Relaxed structures: CdSn3Zn2O6

One point defect at a time was put into CdSn3Zn2O6: Zn vacancy (4-fold site); Sn vacancy (site 1 of 3); Cd interstitial. The perfect cell has 24 atoms. Its lattice was held, and the atoms relaxed.

CdSn3Zn2O6 (Pm), relaxed in HSE06+D3 (VASP):
{"group": "Pm", "cell": {"a": 6.584, "b": 3.36, "c": 9.511, "beta": 107.45}, "sites": [["Cd", "1b", 0.9785, 0.5, 0.694], ["O", "1a", 0.1619, 0, 0.8136], ["O", "1a", 0.3717, 0, 0.3286], ["O", "1a", 0.8361, 0, 0.2321], ["O", "1b", 0.0746, 0.5, 0.0726], ["O", "1b", 0.301, 0.5, 0.616], ["O", "1b", 0.719, 0.5, 0.4989], ["Sn", "1a", 0.2766, 0, 0.0837], ["Sn", "1a", 0.4401, 0, 0.7528], ["Sn", "1b", 0.7655, 0.5, 0.089], ["Zn", "1a", 0.7052, 0, 0.3884], ["Zn", "1b", 0.3698, 0.5, 0.4304]]}

CdSn3Zn2O6 (Pm), relaxed in rVV10 (our DFT code):
{"group": "Pm", "cell": {"a": 6.684, "b": 3.435, "c": 9.634, "beta": 108.41}, "sites": [["Cd", "1a", 0.9854, 0, 0.6955], ["O", "1a", 0.0612, 0, 0.0615], ["O", "1a", 0.3025, 0, 0.6141], ["O", "1a", 0.7183, 0, 0.5012], ["O", "1b", 0.1715, 0.5, 0.8144], ["O", "1b", 0.3707, 0.5, 0.331], ["O", "1b", 0.8417, 0.5, 0.2398], ["Sn", "1a", 0.7624, 0, 0.0946], ["Sn", "1b", 0.2681, 0.5, 0.0789], ["Sn", "1b", 0.4497, 0.5, 0.7497], ["Zn", "1a", 0.3613, 0, 0.4263], ["Zn", "1b", 0.7071, 0.5, 0.3931]]}

CdSn3Zn2O6 (Pm), relaxed in r2SCAN+D3(BJ) (our DFT code):
{"group": "Pm", "cell": {"a": 6.474, "b": 3.354, "c": 9.422, "beta": 108.06}, "sites": [["Cd", "1a", 0.9779, 0, 0.7008], ["O", "1a", 0.0681, 0, 0.0624], ["O", "1a", 0.298, 0, 0.6161], ["O", "1a", 0.7181, 0, 0.4991], ["O", "1b", 0.1727, 0.5, 0.8191], ["O", "1b", 0.3664, 0.5, 0.3296], ["O", "1b", 0.8424, 0.5, 0.2344], ["Sn", "1a", 0.7595, 0, 0.0888], ["Sn", "1b", 0.2764, 0.5, 0.081], ["Sn", "1b", 0.4505, 0.5, 0.7506], ["Zn", "1a", 0.3637, 0, 0.4287], ["Zn", "1b", 0.7062, 0.5, 0.3895]]}

A neutral Zn vacancy (4-fold site) in CdSn3Zn2O6 (Pm), 24-atom cell, relaxed in HSE06+D3 (VASP):
23
Lattice="0 6.7209 0 6.5492 -3.3604 -0.6753 -4.6422 0 -8.6421" pbc="T T T"
O 0.394 1.68 -7.931
O 0.371 -1.68 -7.478
Sn -1.485 1.68 -6.845
Sn -1.522 5.041 -6.652
Cd 1.422 -0.021 -6.556
Cd 1.422 3.381 -6.556
O -0.835 0.075 -5.589
O -0.835 3.286 -5.589
O 2.862 0.191 -5.071
O 2.862 3.17 -5.071
Zn 2.53 1.68 -3.902
Zn -1.871 0.143 -3.797
Zn -1.871 3.218 -3.797
O 4.628 1.68 -3.114
O -1.446 1.68 -2.752
O 1.598 1.68 -2.236
O 0.979 5.041 -1.72
Sn 5.655 1.68 -1.401
Sn 4.867 -1.68 -1.346
O 6.318 -3.173 -1.025
O 6.318 -0.187 -1.025
Sn 1.846 0.057 -0.944
Sn 1.846 3.304 -0.944

A neutral Zn vacancy (4-fold site) in CdSn3Zn2O6 (Pm), 24-atom cell, relaxed in rVV10 (our DFT code):
23
Lattice="0 6.87 0 6.6433 -3.435 -0.7384 -4.6289 0 -8.6825" pbc="T T T"
O 0.461 1.718 -7.977
O 0.393 -1.718 -7.569
Sn -1.459 1.718 -6.864
Cd 1.501 -0.033 -6.676
Cd 1.501 3.468 -6.676
Sn -1.542 5.153 -6.645
O -0.795 0.074 -5.596
O -0.795 3.361 -5.596
O 2.968 0.215 -5.178
O 2.968 3.22 -5.178
Zn 2.568 1.718 -4.001
Zn -1.85 0.153 -3.796
Zn -1.85 3.282 -3.796
O 4.694 1.718 -3.207
O -1.439 1.718 -2.749
O 1.588 1.718 -2.34
O 0.98 5.153 -1.792
Sn 5.746 1.718 -1.453
Sn 4.977 -1.718 -1.34
O 6.464 -3.257 -1.012
O 6.464 -0.178 -1.012
Sn 1.897 0.055 -1.025
Sn 1.897 3.38 -1.025

A neutral Zn vacancy (4-fold site) in CdSn3Zn2O6 (Pm), 24-atom cell, relaxed in r2SCAN+D3(BJ) (our DFT code):
23
Lattice="0 6.7077 0 6.435 -3.3539 -0.7056 -4.5083 0 -8.5171" pbc="T T T"
O 0.39 1.677 -7.838
O 0.321 -1.677 -7.463
Sn -1.476 1.677 -6.724
Cd 1.444 -0.033 -6.575
Cd 1.444 3.387 -6.575
Sn -1.542 5.031 -6.516
O -0.774 0.07 -5.507
O -0.774 3.284 -5.507
O 2.848 0.193 -5.061
O 2.848 3.161 -5.061
Zn 2.482 1.677 -3.908
Zn -1.794 0.139 -3.722
Zn -1.794 3.215 -3.722
O 4.563 1.677 -3.142
O -1.355 1.677 -2.702
O 1.583 1.677 -2.234
O 0.976 5.031 -1.7
Sn 5.551 1.677 -1.398
Sn 4.781 -1.677 -1.322
O 6.237 -3.167 -0.98
O 6.237 -0.187 -0.98
Sn 1.867 0.059 -0.938
Sn 1.867 3.295 -0.938

A neutral Sn vacancy (site 1 of 3) in CdSn3Zn2O6 (Pm), 24-atom cell, relaxed in HSE06+D3 (VASP):
23
Lattice="0 6.7209 0 6.5492 -3.3604 -0.6753 -4.6422 0 -8.6421" pbc="T T T"
O 0.306 1.68 -7.814
O 0.579 -1.68 -7.135
Cd 1.882 0.008 -7.147
Cd 1.882 3.353 -7.147
Sn -1.484 1.68 -6.542
Sn -1.286 5.041 -6.495
O -0.925 0.071 -5.308
O -0.925 3.29 -5.308
O 2.577 0.085 -5.048
O 2.577 3.275 -5.048
Zn 1.973 1.68 -4.165
Zn 2.353 -1.68 -4.082
Zn -1.886 0.02 -3.563
Zn -1.886 3.341 -3.563
O 4.247 -1.68 -3.442
O 4.742 1.68 -3.028
O 1.362 1.68 -2.357
O 1.374 5.041 -2.329
Sn 1.957 0.007 -1.178
Sn 5.509 1.68 -1.187
Sn 1.957 3.354 -1.178
O 0.169 3.533 -0.116
O 0.169 6.549 -0.116

A neutral Sn vacancy (site 1 of 3) in CdSn3Zn2O6 (Pm), 24-atom cell, relaxed in rVV10 (our DFT code):
23
Lattice="0 6.87 0 6.6433 -3.435 -0.7384 -4.6289 0 -8.6825" pbc="T T T"
O 0.395 1.718 -7.893
O 0.657 -1.718 -7.205
Cd 1.934 0.021 -7.224
Cd 1.934 3.414 -7.224
Sn -1.436 1.718 -6.557
Sn -1.238 5.153 -6.498
O -0.85 0.079 -5.288
O -0.85 3.356 -5.288
O 2.659 0.082 -5.116
O 2.659 3.353 -5.116
Zn 2.375 -1.718 -4.166
Zn 2.039 1.718 -4.248
Zn -1.863 0.044 -3.56
Zn -1.863 3.391 -3.56
O 4.299 -1.718 -3.487
O 4.802 1.718 -3.145
O 1.368 1.718 -2.438
O 1.364 5.153 -2.406
Sn 5.627 1.718 -1.275
Sn 2.004 0.009 -1.245
Sn 2.004 3.426 -1.245
O 0.195 3.596 -0.109
O 0.195 6.709 -0.109

A neutral Sn vacancy (site 1 of 3) in CdSn3Zn2O6 (Pm), 24-atom cell, relaxed in r2SCAN+D3(BJ) (our DFT code):
23
Lattice="0 6.7077 0 6.435 -3.3539 -0.7056 -4.5083 0 -8.5171" pbc="T T T"
O 0.342 1.677 -7.682
O 0.631 -1.677 -7.063
Cd 1.933 0.012 -7.09
Cd 1.933 3.342 -7.09
Sn -1.417 1.677 -6.411
Sn -1.215 5.031 -6.366
O -0.807 0.078 -5.194
O -0.807 3.276 -5.194
O 2.584 0.086 -4.998
O 2.584 3.268 -4.998
Zn 2.318 -1.677 -4.081
Zn 1.951 1.677 -4.148
Zn -1.819 0.022 -3.49
Zn -1.819 3.331 -3.49
O 4.195 -1.677 -3.4
O 4.62 1.677 -3.061
O 1.28 1.677 -2.371
O 1.313 5.031 -2.364
Sn 1.918 0.004 -1.22
Sn 5.341 1.677 -1.196
Sn 1.918 3.35 -1.22
O 0.149 3.526 -0.132
O 0.149 6.535 -0.132

A neutral Cd interstitial in CdSn3Zn2O6 (Pm), 24-atom cell, relaxed in HSE06+D3 (VASP):
25
Lattice="0 6.7209 0 6.5492 -3.3604 -0.6753 -4.6422 0 -8.6421" pbc="T T T"
Cd -2.43 5.041 -7.945
O 0.459 1.68 -7.36
Cd 2.254 0.252 -7.083
Cd 2.254 3.109 -7.083
O 1.347 -1.68 -6.879
Sn -1.179 1.68 -6.197
Sn -0.474 5.041 -6.1
O -0.537 0.048 -4.963
O -0.537 3.312 -4.963
O 2.771 0.051 -4.931
O 2.771 3.31 -4.931
Zn 2.315 -1.68 -4.237
Zn 2.32 1.68 -4.03
Zn -1.857 3.395 -3.528
Zn -1.857 6.687 -3.528
O 4.308 -1.68 -3.283
O 4.336 1.68 -3.23
O 1.064 5.041 -2.689
O 0.998 1.68 -2.583
Sn 1.215 -0.019 -1.42
O 5.818 0.004 -1.414
Sn 1.215 3.38 -1.42
O 5.818 3.356 -1.414
Sn 4.586 -1.68 -1.266
Sn 4.478 1.68 -1.097

A neutral Cd interstitial in CdSn3Zn2O6 (Pm), 24-atom cell, relaxed in rVV10 (our DFT code):
25
Lattice="0 6.87 0 6.6433 -3.435 -0.7384 -4.6289 0 -8.6825" pbc="T T T"
Cd -2.426 5.153 -7.97
O 0.565 1.718 -7.421
Cd 2.316 0.221 -7.202
Cd 2.316 3.214 -7.202
O 1.339 -1.718 -7.131
Sn -1.116 1.718 -6.205
Sn -0.42 5.153 -6.049
O 2.859 0.033 -5.03
O 2.859 3.402 -5.03
O -0.451 0.098 -4.921
O -0.451 3.337 -4.921
Zn 2.41 -1.718 -4.268
Zn 2.363 1.718 -4.161
Zn -1.822 -0.022 -3.501
Zn -1.822 3.457 -3.501
O 4.379 -1.718 -3.313
O 4.418 1.718 -3.32
O 1.035 5.153 -2.809
O 0.995 1.718 -2.72
Sn 1.241 -0.013 -1.518
Sn 1.241 3.448 -1.518
O 5.931 0.002 -1.421
O 5.931 3.433 -1.421
Sn 4.678 -1.718 -1.218
Sn 4.553 1.718 -1.132

A neutral Cd interstitial in CdSn3Zn2O6 (Pm), 24-atom cell, relaxed in r2SCAN+D3(BJ) (our DFT code):
25
Lattice="0 6.7077 0 6.435 -3.3539 -0.7056 -4.5083 0 -8.5171" pbc="T T T"
Cd -2.305 5.031 -7.884
O 0.535 1.677 -7.268
Cd 2.29 0.225 -7.086
Cd 2.29 3.129 -7.086
O 1.331 -1.677 -6.87
Sn -1.103 1.677 -6.075
Sn -0.433 5.031 -5.911
O 2.77 0.048 -4.93
O 2.77 3.306 -4.93
O -0.429 0.104 -4.817
O -0.429 3.25 -4.817
Zn 2.299 -1.677 -4.232
Zn 2.249 1.677 -4.066
Zn -1.781 3.378 -3.421
Zn -1.781 6.684 -3.421
O 4.201 -1.677 -3.206
O 4.259 1.677 -3.203
O 0.963 5.031 -2.764
O 0.892 1.677 -2.655
Sn 1.2 -0.016 -1.497
Sn 1.2 3.37 -1.497
O 5.721 0.003 -1.376
O 5.721 3.351 -1.376
Sn 4.512 -1.677 -1.183
Sn 4.365 1.677 -1.066
